Computed properties of BaCaRuGaO6 (F-43m)

This crystal was built from Ba2RuAlO6 (Fm-3m) by replacing 50% of the Ba by Ca in an ordered pattern, then replacing Al by Ga.

Structure relaxed by HSE06 in our DFT code. Relaxed separately: r2SCAN (our DFT code).

Computing times, on virtual CPUs of a shared AMD EPYC server
Method | k-points | One run
HSE06 (our DFT code) | 8×8×8 | 80 s on 12 CPUs
r2SCAN (our DFT code) | 8×8×8 | 96 s on 1 CPU
SCAN (VASP) | 8×8×8 | not given
MVS (VASP) | 8×8×8 | not given
PBEsol+DMFT (w2dynamics) | 12×12×12 | not given
One run is the wall time to compute the 10-atom cell from scratch, at fixed geometry with those k-points, plus any analysis of its bands, orbitals and charges, which differs between methods. DMFT's k-points and times are for primitive cells, which can have fewer atoms, and one run covers its bands and all the iterations of its loop.

A machine-learned potential finds that this structure, once disturbed, distorts and gains at least 22 meV per atom. Bulk BaCaRuGaO6 was computed with parallel spins. At its relaxed geometry under PBEsol, the lower of two antiparallel starts ends about 100 meV per magnetic atom lower, so the moment, gap and stability given are not the ground state's.

The crystal is cubic (F-43m). Its primitive cell in JSON:
{"lattice_angstrom": [[0.0, 3.9124, 3.9124], [3.9124, 0.0, 3.9124], [3.9124, 3.9124, 0.0]], "species": ["O", "O", "O", "O", "O", "O", "Ga", "Ru", "Ca", "Ba"], "fractional": [[0.7473, 0.2527, 0.2527], [0.2527, 0.7473, 0.7473], [0.2527, 0.7473, 0.2527], [0.7473, 0.2527, 0.7473], [0.2527, 0.2527, 0.7473], [0.7473, 0.7473, 0.2527], [0.0, 0.0, 0.0], [0.5, 0.5, 0.5], [0.25, 0.25, 0.25], [0.75, 0.75, 0.75]]}

Band gap (eV): HSE06 gives 2.07, r2SCAN gives 0.79
Formation energy (eV/atom): HSE06 gives −2.020, r2SCAN gives −2.205
Spin moment per atom (μB): HSE06 gives 0.30, r2SCAN gives 0.30
Volume per atom (Å³): HSE06 gives 11.98, r2SCAN gives 12.08

PBEsol in our DFT code disagrees on the band gap, giving 0.00 eV. rVV10 in the program VASP disagrees on the band gap, giving 0.22 eV. Dynamical mean-field theory (PBEsol+DMFT in w2dynamics; U = 4.8 eV and J = 0.62 eV on Ru d; a static U of 8 eV on O p) describes the paramagnet at 600 K. Such results depend on U and J. The paramagnet is an insulator, but the Monte Carlo doesn't settle the size of its gap. It has unscreened d moments of up to 2.3 μB.

At 0 K, PBEsol in our DFT code finds it unstable in this magnetic order.